Dy3FeGaSe7 (P63)

The starting structure is Materials Project mp-1191229.

VASP relaxed the atoms and the lattice in PBE, with PBE PAW potentials (Fe_pv, Ga_d, Se, Dy_3), a 520 eV cutoff, Gaussian smearing of 0.05 eV and 3×4×3 k-points along the computed cell's own vectors. The spins are collinear and spin–orbit coupling is left out, so no moment has an orbital part. An atom's moment is the part within a sphere round it, so the atoms' moments needn't add up to the cell's. In a test, such moments on V to Ni lay typically 0.2 to 0.4 μB from measured ordered moments. In a test, a search of spin orders like the one below ended with antiparallel spins for three in four known antiferromagnets, and with parallel ones for seven in eight ferromagnets.

Computing times, on virtual CPUs of a shared Intel Xeon server
Method | k-points | Work | Runs | Total CPU time
PBE (VASP) | 3×4×3 | 1 cell of 24 atoms, relaxed | 12 | 9.5 h
A total includes any relaxation, mostly from another method's geometry, and further runs for band edges, spin states, other properties or references, whose cells and meshes can differ.

The 4f electrons of Dy are frozen in the core, as in Dy³⁺, so no computed moment includes theirs. By Hund's rules the free ion has 10 μB, from spin and orbit together, and a crystal's field can lower that. The PBE formation energy is against the pure elements, each relaxed by the same method. It includes the fitted corrections of Wang et al. (2021) that the Materials Project uses: −0.472 eV for each Se. In a test on known compounds, such values lay typically 0.05 eV per atom from measured enthalpies, and over 0.18 in one case of ten. It doesn't show whether the crystal is stable against other compounds.

The crystal is hexagonal (P63). Its 24-atom cell in extended XYZ format, in Å:
24
Lattice="10.0435 0 -0.01 0 6.4617 0 -5.0131 0 8.703" pbc="T T T"
Fe 0 3.247 0
Fe 0 0.016 0
Ga 5.025 0.656 2.894
Ga 0.006 3.887 5.799
Se -0.224 2.865 7.977
Se -1.765 2.865 4.511
Se 2.007 2.865 4.909
Se 5.255 6.095 0.716
Se 6.796 6.095 4.182
Se 3.024 6.095 3.784
Se 5.025 3.065 2.894
Se 0.006 6.296 5.799
Se 4.878 1.727 6.608
Se 1.882 1.727 0.911
Se 8.314 1.727 1.164
Se 0.152 4.958 2.085
Se 3.148 4.958 7.782
Se -3.283 4.958 7.529
Dy -2.345 1.161 6.805
Dy 0.309 1.161 3.26
Dy 2.053 1.161 7.331
Dy 7.375 4.392 1.888
Dy 4.721 4.392 5.433
Dy 2.978 4.392 1.362

Spin moments in μB, without the 4f electrons of Dy, in the same order of atoms:
PBE: 3.07 −3.07 0.00 0.00 0.00 0.00 0.00 0.00 0.00 0.00 0.00 0.00 0.01 0.01 0.01 −0.01 −0.01 −0.01 0.02 0.02 0.02 −0.02 −0.02 −0.02

Net spin moment of the 24-atom cell, without the 4f electrons of Dy: PBE gives 0.00 μB
Formation energy: PBE gives −1.560 eV/atom
Volume: PBE gives 23.52 Å³ per atom

In PBE the state given has antiparallel spins that cancel, and no gap or one of under 0.1 eV. Its spins started with sizes of 5 μB on Fe. The crystal was first relaxed from a start with parallel spins, and one other pattern of signs was then tried at that geometry. That lay 32 meV per atom of Fe below the first state, so it was relaxed in its turn and is the one given. The first had parallel spins, with a net moment of 8.00 μB for this cell. An order that wasn't tried may lie lower. The relaxation kept the symmetry of the atoms and their starting spins. Any distortions of under 0.02 Å were then averaged out. The crystal started in the space group P21 and ended in P63. That change may belong to this one state at 0 K, and need not be seen in a sample.

The measured lattice constant a is 9.9956 Å (quoted by Rudyk, 2014; the middle of 3 reports), while PBE gives 10.044 Å. The measured lattice constant c is 6.398 Å (quoted by Rudyk, 2014; the middle of 3 reports), while PBE gives 6.462 Å.